Relaxed structures: Hf2NbCN2

In Hf2NbCN2, one Hf atom in 8 (next to 6 N) was replaced by Zr or Mo. All runs used one cell of 24 atoms, in which the atoms and the lattice relaxed.

Hf2NbCN2 (P3m1), relaxed in r2SCAN (VASP):
{"group": "P3m1", "cell": {"a": 3.202, "c": 7.79}, "sites": [["C", "1c", "2/3", "1/3", 0.8312], ["Hf", "1a", 0, 0, 0.9913], ["Hf", "1c", "2/3", "1/3", 0.3405], ["N", "1a", 0, 0, 0.4922], ["N", "1b", "1/3", "2/3", 0.1738], ["Nb", "1b", "1/3", "2/3", 0.671]]}

Zr substituting for Hf (next to 6 N) in Hf2NbCN2 (P3m1), 1 in 8, relaxed in r2SCAN (VASP):
{"group": "P3m1", "cell": {"a": 6.412, "c": 7.797}, "sites": [["C", "1a", 0, 0, 0.8366], ["C", "3d", 0.0009, 0.5005, 0.8293], ["Hf", "1c", "2/3", "1/3", 0.9882], ["Hf", "3d", 0.1661, 0.3322, 0.9931], ["Hf", "3d", 0.5002, 0.0005, 0.3397], ["N", "1b", "1/3", "2/3", 0.1722], ["N", "1c", "2/3", "1/3", 0.4931], ["N", "3d", 0.1714, 0.3427, 0.4947], ["N", "3d", 0.3391, 0.1696, 0.1718], ["Nb", "1b", "1/3", "2/3", 0.6734], ["Nb", "3d", 0.3205, 0.1603, 0.6694], ["Zr", "1a", 0, 0, 0.3428]]}

Zr substituting for Hf (next to 6 N) in Hf2NbCN2 (P3m1), 1 in 8, relaxed in PBEsol (VASP):
{"group": "P3m1", "cell": {"a": 6.368, "c": 7.745}, "sites": [["C", "1a", 0, 0, 0.8314], ["C", "3d", 0.0006, 0.5003, 0.8285], ["Hf", "1c", "2/3", "1/3", 0.9911], ["Hf", "3d", 0.1662, 0.3325, 0.994], ["Hf", "3d", 0.5001, 0.0002, 0.3394], ["N", "1b", "1/3", "2/3", 0.1718], ["N", "1c", "2/3", "1/3", 0.4966], ["N", "3d", 0.1701, 0.3403, 0.4983], ["N", "3d", 0.3381, 0.1691, 0.1706], ["Nb", "1b", "1/3", "2/3", 0.6709], ["Nb", "3d", 0.3276, 0.1638, 0.6681], ["Zr", "1a", 0, 0, 0.3416]]}

Mo substituting for Hf (next to 6 N) in Hf2NbCN2 (P3m1), 1 in 8, relaxed in r2SCAN (VASP):
{"group": "P3m1", "cell": {"a": 6.388, "c": 7.77}, "sites": [["C", "1a", 0, 0, 0.8408], ["C", "3d", 0.0014, 0.5007, 0.827], ["Hf", "1c", "2/3", "1/3", 0.9852], ["Hf", "3d", 0.1634, 0.3268, 0.9984], ["Hf", "3d", 0.5005, 0.001, 0.3399], ["Mo", "1a", 0, 0, 0.3435], ["N", "1b", "1/3", "2/3", 0.1728], ["N", "1c", "2/3", "1/3", 0.491], ["N", "3d", 0.1752, 0.3504, 0.4955], ["N", "3d", 0.342, 0.171, 0.1707], ["Nb", "1b", "1/3", "2/3", 0.6854], ["Nb", "3d", 0.3047, 0.1524, 0.6624]]}

Mo substituting for Hf (next to 6 N) in Hf2NbCN2 (P3m1), 1 in 8, relaxed in PBEsol (VASP):
{"group": "P3m1", "cell": {"a": 6.341, "c": 7.719}, "sites": [["C", "1a", 0, 0, 0.8354], ["C", "3d", 0.0005, 0.5003, 0.8264], ["Hf", "1c", "2/3", "1/3", 0.9878], ["Hf", "3d", 0.164, 0.3279, 0.9984], ["Hf", "3d", 0.5002, 0.0004, 0.3395], ["Mo", "1a", 0, 0, 0.3424], ["N", "1b", "1/3", "2/3", 0.172], ["N", "1c", "2/3", "1/3", 0.4953], ["N", "3d", 0.1726, 0.3452, 0.4973], ["N", "3d", 0.3391, 0.1696, 0.1715], ["Nb", "1b", "1/3", "2/3", 0.6819], ["Nb", "3d", 0.3128, 0.1564, 0.6621]]}
